Relaxed structures: NbW

Films of NbW with (001) faces were cut to different thicknesses. Each has the bulk's composition, and bare surfaces. Indices refer to the conventional cell of the ordered crystal (P21/m). On the cubic axes of the simpler crystal in which Nb and W aren't told apart, (001) is of the type {211}. The in-plane lattice was held at the bulk's, and all atoms relaxed.

NbW (P21/m), relaxed in PBE (GPAW):
{"group": "P2_1/m", "cell": {"a": 2.8, "b": 4.558, "c": 5.377, "beta": 99.91}, "sites": [["Nb", "2e", 0.1241, 0.75, 0.3731], ["W", "2e", 0.375, 0.25, 0.1211]]}

The (001) surface of NbW (P21/m), 5.3 Å film, relaxed in PBE (GPAW):
4
Lattice="2.7996 0 0 0 4.5582 0 0 0 16.9622" pbc="T T F"
Nb 0.763 3.419 6.646
W 1.837 1.14 7.874
W 0.017 3.419 9.088
Nb 1.092 1.14 10.316

The (001) surface of NbW (P21/m), 10.6 Å film, relaxed in PBE (GPAW):
8
Lattice="2.7996 0 0 0 4.5582 0 0 0 22.2719" pbc="T T F"
Nb 0.78 3.419 6.641
W 1.85 1.14 7.842
W 2.773 3.419 9.115
Nb 0.912 1.14 10.464
Nb 1.869 3.419 11.808
W 0.008 1.14 13.157
W 0.932 3.419 14.43
Nb 2.001 1.14 15.631

The (001) surface of NbW (P21/m), 15.9 Å film, relaxed in PBE (GPAW):
12
Lattice="2.7996 0 0 0 4.5582 0 0 0 27.5817" pbc="T T F"
Nb 0.757 3.419 6.644
W 1.839 1.14 7.849
W 2.752 3.419 9.12
Nb 0.897 1.14 10.474
Nb 1.849 3.419 11.813
W 2.792 1.14 13.147
W 0.916 3.419 14.434
Nb 1.859 1.14 15.769
Nb 0.012 3.419 17.108
W 0.957 1.14 18.462
W 1.869 3.419 19.732
Nb 0.152 1.14 20.937

The (001) surface of NbW (P21/m), 21.2 Å film, relaxed in PBE (GPAW):
16
Lattice="2.7996 0 0 0 4.5582 0 0 0 32.8915" pbc="T T F"
Nb 0.755 3.419 6.649
W 1.837 1.14 7.852
W 2.75 3.419 9.123
Nb 0.895 1.14 10.476
Nb 1.842 3.419 11.819
W 2.78 1.14 13.149
W 0.906 3.419 14.437
Nb 1.844 1.14 15.775
Nb 2.792 3.419 17.116
W 0.93 1.14 18.455
W 1.855 3.419 19.743
Nb 2.794 1.14 21.073
Nb 0.941 3.419 22.416
W 1.885 1.14 23.769
W 2.799 3.419 25.039
Nb 1.081 1.14 26.243
